Relaxed structures: RuIrBr6

One point defect at a time was put into RuIrBr6: Br vacancy; Br interstitial; Ir interstitial. The perfect cell has 24 atoms. Its lattice was held, and the atoms relaxed.

RuIrBr6 (P-31m), relaxed in r2SCAN+D3(BJ) (VASP):
{"group": "P-31m", "cell": {"a": 6.508, "c": 5.86}, "sites": [["Br", "6k", 0, 0.3121, 0.2524], ["Ir", "1b", 0, 0, 0.5], ["Ru", "1a", 0, 0, 0]]}

A neutral Br vacancy in RuIrBr6 (P-31m), 24-atom cell, relaxed in r2SCAN+D3(BJ) (VASP):
23
Lattice="6.5076 0 5.8602 -3.2538 5.6357 5.8602 -3.2538 -5.6357 5.8602" pbc="T T T"
Ir 0.111 -0.193 2.87
Br -2.019 0.055 4.123
Br 0.962 1.776 4.123
Br 1.084 -1.878 4.427
Br -2.24 3.88 4.469
Br -2.318 -3.82 4.602
Br 4.467 0.097 4.602
Ru 0.003 -0.005 5.637
Ru -3.201 5.545 5.967
Br -1.023 -1.689 7.219
Br 1.974 0.041 7.219
Br -1.009 1.748 7.161
Ir -0.029 0.05 8.707
Br 0.957 -1.658 10.244
Br -2.009 0.041 10.238
Br 0.969 1.76 10.238
Ru -0.031 0.053 11.809
Br -4.377 -0.156 13.191
Br 2.324 3.712 13.191
Br -1.002 -1.702 13.321
Br 1.975 0.017 13.321
Br -1.028 1.781 13.338
Ir -0.024 0.042 14.825

A neutral Br vacancy in RuIrBr6 (P-31m), 24-atom cell, relaxed in PBE+D3(BJ) (VASP):
23
Lattice="6.4705 0 5.8623 -3.2353 5.6036 5.8623 -3.2353 -5.6036 5.8623" pbc="T T T"
Ir 0.109 -0.188 2.859
Br -2.016 0.056 4.134
Br 0.96 1.774 4.134
Br -2.214 3.835 4.445
Br 1.084 -1.878 4.461
Br -2.303 -3.791 4.602
Br 4.434 0.099 4.602
Ru -0.002 0.004 5.659
Ru -3.179 5.507 5.969
Br -1.031 -1.689 7.232
Br 1.978 0.049 7.232
Br -1.016 1.759 7.18
Ir -0.031 0.053 8.723
Br -2.02 0.042 10.25
Br 0.974 1.77 10.25
Br 0.962 -1.667 10.255
Ru -0.032 0.055 11.803
Br -4.332 -0.158 13.191
Br 2.303 3.673 13.191
Br -1.005 -1.707 13.303
Br 1.981 0.016 13.303
Br -1.032 1.788 13.322
Ir -0.024 0.042 14.814

A neutral Br interstitial in RuIrBr6 (P-31m), 24-atom cell, relaxed in r2SCAN+D3(BJ) (VASP):
25
Lattice="6.5076 0 5.8602 -3.2538 5.6357 5.8602 -3.2538 -5.6357 5.8602" pbc="T T T"
Ir 0.063 0.077 2.776
Br 0.907 -1.669 4.341
Br -1.803 0.507 4.281
Br 1.162 1.76 4.264
Br 4.346 0.023 4.441
Ru -0.017 0.155 5.826
Br -1.234 -1.567 7.209
Br 1.842 -0.03 7.43
Br -1.028 1.86 7.39
Ir -0.247 0.029 8.85
Br -5.371 1.53 10.128
Br 4.062 3.725 10.184
Br 0.404 -1.919 10.296
Br 2.929 -1.188 10.268
Br -2.284 0.132 10.266
Br 0.79 1.708 10.372
Ru 3.217 5.574 11.62
Ru -0.308 -0.051 11.811
Br 2.378 -3.779 13.012
Br -4.466 -0.13 13.045
Br 1.794 -0.203 13.166
Br 2.112 3.945 13.197
Br -1.356 -1.794 13.279
Br -1.131 1.77 13.298
Ir -0.163 -0.094 14.659

A neutral Br interstitial in RuIrBr6 (P-31m), 24-atom cell, relaxed in PBE+D3(BJ) (VASP):
25
Lattice="6.4705 0 5.8623 -3.2353 5.6036 5.8623 -3.2353 -5.6036 5.8623" pbc="T T T"
Ir 0.071 0.083 2.793
Br -1.799 0.517 4.294
Br 1.169 1.764 4.289
Br 0.912 -1.673 4.364
Br 4.314 0.036 4.455
Ru -0.01 0.159 5.841
Br -1.246 -1.571 7.195
Br 1.857 -0.044 7.439
Br -1.024 1.876 7.384
Ir -0.255 0.029 8.84
Br -5.312 1.516 10.134
Br 4.04 3.692 10.192
Br 0.371 -1.922 10.297
Br 2.906 -1.224 10.273
Br -2.296 0.151 10.257
Br 0.795 1.708 10.366
Ru 3.207 5.543 11.638
Ru -0.321 -0.051 11.793
Br 2.371 -3.74 13.022
Br 1.789 -0.211 13.145
Br -4.419 -0.137 13.056
Br 2.093 3.915 13.209
Br -1.367 -1.789 13.275
Br -1.123 1.777 13.289
Ir -0.162 -0.093 14.658

A neutral Ir interstitial in RuIrBr6 (P-31m), 24-atom cell, relaxed in r2SCAN+D3(BJ) (VASP):
{"group": "R32", "cell": {"a": 11.271, "c": 17.58}, "sites": [["Br", "18f", 0.1021, 0.5616, 0.416], ["Br", "18f", 0.1039, 0.875, 0.0836], ["Br", "18f", 0.1068, 0.885, 0.4201], ["Ir", "3b", 0, 0, 0.5], ["Ir", "9d", 0, 0.6722, 0], ["Ru", "9e", 0, 0.6655, 0.5]]}

A neutral Ir interstitial in RuIrBr6 (P-31m), 24-atom cell, relaxed in PBE+D3(BJ) (VASP):
{"group": "R32", "cell": {"a": 11.207, "c": 17.587}, "sites": [["Br", "18f", 0.1032, 0.5603, 0.4159], ["Br", "18f", 0.1052, 0.8776, 0.0845], ["Br", "18f", 0.1076, 0.8841, 0.4202], ["Ir", "3b", 0, 0, 0.5], ["Ir", "9d", 0, 0.6716, 0], ["Ru", "9e", 0, 0.6647, 0.5]]}
